Relaxed structures: FeCoNi

In FeCoNi, one Fe atom in 9 was replaced by Al, Zn or Ga. All runs used one cell of 27 atoms, in which the atoms and the lattice relaxed.

Al substituting for Fe in FeCoNi (I4mm), 1 in 9, spin-polarized, relaxed in PBE (VASP):
{"group": "I4mm", "cell": {"a": 7.482, "c": 10.815}, "sites": [["Al", "2a", 0, 0, 0.9959], ["Co", "2a", 0, 0, 0.6698], ["Co", "8c", 0.1677, 0.1677, 0.1692], ["Co", "8d", 0, 0.3333, 0.6696], ["Fe", "8c", 0.166, 0.166, 0.4998], ["Fe", "8d", 0, 0.3382, 0.0007], ["Ni", "2a", 0, 0, 0.331], ["Ni", "8c", 0.1685, 0.1685, 0.8304], ["Ni", "8d", 0, 0.3333, 0.3311]]}

Zn substituting for Fe in FeCoNi (I4mm), 1 in 9, spin-polarized, relaxed in PBE (VASP):
{"group": "I4mm", "cell": {"a": 7.485, "c": 10.829}, "sites": [["Co", "2a", 0, 0, 0.6703], ["Co", "8c", 0.1678, 0.1678, 0.1699], ["Co", "8d", 0, 0.3332, 0.6694], ["Fe", "8c", 0.1661, 0.1661, 0.4996], ["Fe", "8d", 0, 0.3366, 0.0006], ["Ni", "2a", 0, 0, 0.3312], ["Ni", "8c", 0.1688, 0.1688, 0.8295], ["Ni", "8d", 0, 0.3334, 0.3314], ["Zn", "2a", 0, 0, 0.997]]}

Ga substituting for Fe in FeCoNi (I4mm), 1 in 9, spin-polarized, relaxed in PBE (VASP):
{"group": "I4mm", "cell": {"a": 7.488, "c": 10.817}, "sites": [["Co", "2a", 0, 0, 0.6695], ["Co", "8c", 0.1683, 0.1683, 0.1696], ["Co", "8d", 0, 0.3334, 0.6694], ["Fe", "8c", 0.1657, 0.1657, 0.4997], ["Fe", "8d", 0, 0.338, 0.0009], ["Ga", "2a", 0, 0, 0.9966], ["Ni", "2a", 0, 0, 0.331], ["Ni", "8c", 0.1689, 0.1689, 0.8298], ["Ni", "8d", 0, 0.3334, 0.3313]]}
